Relaxed structures: BaNCSCl

Films of BaNCSCl with (010) faces were cut to different thicknesses. Each has the bulk's composition, and bare surfaces. The in-plane lattice was held at the bulk's, and all atoms relaxed.

BaNCSCl (P21/m), relaxed in r2SCAN (VASP):
{"group": "P2_1/m", "cell": {"a": 5.88, "b": 4.638, "c": 8.717, "beta": 99.17}, "sites": [["Ba", "2e", 0.2105, 0.25, 0.3008], ["C", "2e", 0.396, 0.25, 0.8463], ["Cl", "2e", 0.2526, 0.75, 0.5509], ["N", "2e", 0.4188, 0.75, 0.1898], ["S", "2e", 0.1414, 0.25, 0.896]]}

BaNCSCl (P21/m), relaxed in PBE (Quantum ESPRESSO):
{"group": "P2_1/m", "cell": {"a": 5.9, "b": 4.664, "c": 8.971, "beta": 98.79}, "sites": [["Ba", "2e", 0.2112, 0.25, 0.303], ["C", "2e", 0.3914, 0.25, 0.8428], ["Cl", "2e", 0.2509, 0.75, 0.547], ["N", "2e", 0.4245, 0.75, 0.1954], ["S", "2e", 0.1384, 0.25, 0.8959]]}

The (010) surface of BaNCSCl (P21/m), 4.6 Å film, relaxed in r2SCAN (VASP):
10
Lattice="8.7165 -0.0563 0 -0.9001 5.8103 0 0 0 15.3234" pbc="T T F"
S 8.291 0.719 5.671
C 7.766 2.239 5.959
N 7.372 3.331 6.156
Cl 2.695 4.174 6.94
Ba 2.18 1.116 7.61
Ba 5.637 4.638 7.714
Cl 5.122 1.581 8.384
N 0.445 2.423 9.167
C 0.051 3.515 9.364
S -0.474 5.035 9.652

The (010) surface of BaNCSCl (P21/m), 4.6 Å film, relaxed in PBE (Quantum ESPRESSO):
10
Lattice="8.9724 -0.0095 0 -0.8952 5.8315 0 0 0 15.3234" pbc="T T F"
S 8.639 0.685 5.69
C 7.97 2.17 5.927
N 7.461 3.226 6.09
Cl 2.84 4.231 6.902
Ba 5.807 4.654 7.648
Ba 2.27 1.168 7.676
Cl 5.237 1.591 8.421
N 0.617 2.596 9.234
C 0.107 3.652 9.396
S -0.562 5.137 9.633

The (010) surface of BaNCSCl (P21/m), 7.0 Å film, relaxed in r2SCAN (VASP):
15
Lattice="8.7165 -0.0563 0 -0.9001 5.8103 0 0 0 17.6468" pbc="T T F"
S 7.814 0.706 6.196
Cl 2.965 4.341 6.371
Ba 2.343 1.277 6.627
C 7.203 2.168 6.596
N 6.715 3.194 6.906
Cl 4.442 1.473 8.823
N 1.163 2.474 8.823
C 0.741 3.579 8.823
Ba 5.411 4.63 8.823
S 0.135 5.076 8.823
N 6.715 3.194 10.741
Ba 2.343 1.277 11.02
C 7.203 2.168 11.051
Cl 2.965 4.341 11.276
S 7.814 0.706 11.451

The (010) surface of BaNCSCl (P21/m), 7.0 Å film, relaxed in PBE (Quantum ESPRESSO):
15
Lattice="8.9724 -0.0095 0 -0.8952 5.8315 0 0 0 17.6468" pbc="T T F"
S 8.135 0.782 6.118
Cl 3.023 4.379 6.284
Ba 2.411 1.307 6.617
C 7.439 2.201 6.573
N 6.888 3.188 6.926
Cl 4.537 1.466 8.823
N 1.255 2.544 8.823
C 0.798 3.642 8.823
Ba 5.61 4.646 8.823
S 0.138 5.13 8.823
N 6.888 3.188 10.721
Ba 2.411 1.307 11.03
C 7.439 2.201 11.074
Cl 3.023 4.379 11.363
S 8.135 0.782 11.529

The (010) surface of BaNCSCl (P21/m), 9.3 Å film, relaxed in r2SCAN (VASP):
20
Lattice="8.7165 -0.0563 0 -0.9001 5.8103 0 0 0 19.9702" pbc="T T F"
S 7.854 0.528 6.15
Cl 2.955 4.215 6.412
C 7.326 2.025 6.541
Ba 2.307 1.134 6.807
N 6.912 3.086 6.835
Ba 5.37 4.521 8.559
Cl 4.518 1.409 8.825
N 1.278 2.406 8.999
C 0.829 3.498 9.023
S 0.191 4.985 9.083
S 7.626 0.769 10.887
C 6.987 2.256 10.948
N 6.539 3.348 10.971
Cl 3.298 4.345 11.145
Ba 2.446 1.233 11.411
N 0.905 2.668 13.135
Ba 5.509 4.62 13.164
C 0.49 3.729 13.429
Cl 4.861 1.54 13.558
S -0.038 5.226 13.821

The (010) surface of BaNCSCl (P21/m), 9.3 Å film, relaxed in PBE (Quantum ESPRESSO):
20
Lattice="8.9724 -0.0095 0 -0.8952 5.8315 0 0 0 19.9702" pbc="T T F"
S 8.141 0.574 6.135
Cl 3.016 4.243 6.374
C 7.548 2.059 6.528
Ba 2.341 1.147 6.843
N 7.083 3.105 6.827
Ba 5.493 4.56 8.495
Cl 4.621 1.424 8.789
N 1.391 2.453 9.07
C 0.923 3.546 9.089
S 0.248 5.028 9.146
S 7.83 0.794 10.824
C 7.154 2.276 10.881
N 6.687 3.369 10.9
Cl 3.456 4.397 11.181
Ba 2.584 1.262 11.475
N 0.995 2.717 13.143
Ba 5.736 4.675 13.127
C 0.529 3.763 13.442
Cl 5.061 1.579 13.596
S -0.064 5.248 13.835
